Relaxed structures: Ba2MgAu

In Ba2MgAu, every Mg atom was replaced by Al, Zn or Ag. Each began in the structure of Ba2MgAu, and the atoms and the lattice relaxed within its symmetry.

Ba2MgAu (P3m1), relaxed in PBEsol (our DFT code):
{"group": "P3m1", "cell": {"a": 4.591, "c": 9.043}, "sites": [["Au", "1b", "1/3", "2/3", 0.6398], ["Ba", "1b", "1/3", "2/3", 0.9995], ["Ba", "1c", "2/3", "1/3", 0.4251], ["Mg", "1a", 0, 0, 0.713]]}

Ba2MgAu (P3m1), relaxed in rSCAN (GPAW):
{"group": "P3m1", "cell": {"a": 4.694, "c": 9.372}, "sites": [["Au", "1b", "1/3", "2/3", 0.6431], ["Ba", "1b", "1/3", "2/3", 0.9949], ["Ba", "1c", "2/3", "1/3", 0.4302], ["Mg", "1a", 0, 0, 0.7092]]}

Ba2MgAu (P3m1), relaxed in WC (SIESTA):
{"group": "P3m1", "cell": {"a": 4.496, "c": 8.95}, "sites": [["Au", "1b", "1/3", "2/3", 0.6351], ["Ba", "1b", "1/3", "2/3", 0.0074], ["Ba", "1c", "2/3", "1/3", 0.4145], ["Mg", "1a", 0, 0, 0.7204]]}

Ba2AlAu (P3m1), relaxed in PBEsol (our DFT code):
{"group": "P3m1", "cell": {"a": 4.421, "c": 9.198}, "sites": [["Al", "1a", 0, 0, 0.708], ["Au", "1b", "1/3", "2/3", 0.6509], ["Ba", "1b", "1/3", "2/3", 0.9904], ["Ba", "1c", "2/3", "1/3", 0.4281]]}

Ba2AlAu (P3m1), relaxed in rSCAN (GPAW):
{"group": "P3m1", "cell": {"a": 4.519, "c": 9.502}, "sites": [["Al", "1a", 0, 0, 0.7043], ["Au", "1b", "1/3", "2/3", 0.6529], ["Ba", "1b", "1/3", "2/3", 0.9854], ["Ba", "1c", "2/3", "1/3", 0.4349]]}

Ba2AlAu (P3m1), relaxed in WC (SIESTA):
{"group": "P3m1", "cell": {"a": 4.377, "c": 9.077}, "sites": [["Al", "1a", 0, 0, 0.713], ["Au", "1b", "1/3", "2/3", 0.6478], ["Ba", "1b", "1/3", "2/3", 0.9951], ["Ba", "1c", "2/3", "1/3", 0.4216]]}

Ba2ZnAu (P3m1), relaxed in PBEsol (our DFT code):
{"group": "P3m1", "cell": {"a": 4.475, "c": 8.92}, "sites": [["Au", "1b", "1/3", "2/3", 0.643], ["Ba", "1b", "1/3", "2/3", 0.9892], ["Ba", "1c", "2/3", "1/3", 0.4313], ["Zn", "1a", 0, 0, 0.7138]]}

Ba2ZnAu (P3m1), relaxed in rSCAN (GPAW):
{"group": "P3m1", "cell": {"a": 4.587, "c": 9.197}, "sites": [["Au", "1b", "1/3", "2/3", 0.6434], ["Ba", "1b", "1/3", "2/3", 0.9855], ["Ba", "1c", "2/3", "1/3", 0.4365], ["Zn", "1a", 0, 0, 0.712]]}

Ba2ZnAu (P3m1), relaxed in WC (SIESTA):
{"group": "P3m1", "cell": {"a": 4.378, "c": 8.737}, "sites": [["Au", "1b", "1/3", "2/3", 0.6399], ["Ba", "1b", "1/3", "2/3", 0.9975], ["Ba", "1c", "2/3", "1/3", 0.4164], ["Zn", "1a", 0, 0, 0.7236]]}

Ba2AgAu (P3m1), relaxed in PBEsol (our DFT code):
{"group": "P3m1", "cell": {"a": 4.697, "c": 8.603}, "sites": [["Ag", "1a", 0, 0, 0.7242], ["Au", "1b", "1/3", "2/3", 0.6266], ["Ba", "1b", "1/3", "2/3", 0.9826], ["Ba", "1c", "2/3", "1/3", 0.444]]}

Ba2AgAu (P3m1), relaxed in rSCAN (GPAW):
{"group": "P3m1", "cell": {"a": 4.816, "c": 8.845}, "sites": [["Ag", "1a", 0, 0, 0.7235], ["Au", "1b", "1/3", "2/3", 0.6262], ["Ba", "1b", "1/3", "2/3", 0.9804], ["Ba", "1c", "2/3", "1/3", 0.4473]]}

Ba2AgAu (P3m1), relaxed in WC (SIESTA):
{"group": "P3m1", "cell": {"a": 4.601, "c": 8.515}, "sites": [["Ag", "1a", 0, 0, 0.7308], ["Au", "1b", "1/3", "2/3", 0.6241], ["Ba", "1b", "1/3", "2/3", 0.9926], ["Ba", "1c", "2/3", "1/3", 0.4299]]}

Ba2AlAu (P3m1), held on the lattice of Ba2MgAu, relaxed in r2SCAN (our DFT code):
{"group": "P3m1", "cell": {"a": 4.674, "c": 9.308}, "sites": [["Al", "1a", 0, 0, 0.7021], ["Au", "1b", "1/3", "2/3", 0.6507], ["Ba", "1b", "1/3", "2/3", 0.9809], ["Ba", "1c", "2/3", "1/3", 0.4437]]}

Ba2AlAu (P3m1), held on the lattice of Ba2MgAu, relaxed in PBEsol (our DFT code):
{"group": "P3m1", "cell": {"a": 4.591, "c": 9.043}, "sites": [["Al", "1a", 0, 0, 0.7035], ["Au", "1b", "1/3", "2/3", 0.6495], ["Ba", "1b", "1/3", "2/3", 0.9872], ["Ba", "1c", "2/3", "1/3", 0.4371]]}

Ba2AlAu (P3m1), held on the lattice of Ba2MgAu, relaxed in rSCAN (GPAW):
{"group": "P3m1", "cell": {"a": 4.694, "c": 9.372}, "sites": [["Al", "1a", 0, 0, 0.7016], ["Au", "1b", "1/3", "2/3", 0.6504], ["Ba", "1b", "1/3", "2/3", 0.981], ["Ba", "1c", "2/3", "1/3", 0.4444]]}

Ba2AlAu (P3m1), held on the lattice of Ba2MgAu, relaxed in WC (SIESTA):
{"group": "P3m1", "cell": {"a": 4.496, "c": 8.95}, "sites": [["Al", "1a", 0, 0, 0.7088], ["Au", "1b", "1/3", "2/3", 0.6473], ["Ba", "1b", "1/3", "2/3", 0.9943], ["Ba", "1c", "2/3", "1/3", 0.427]]}
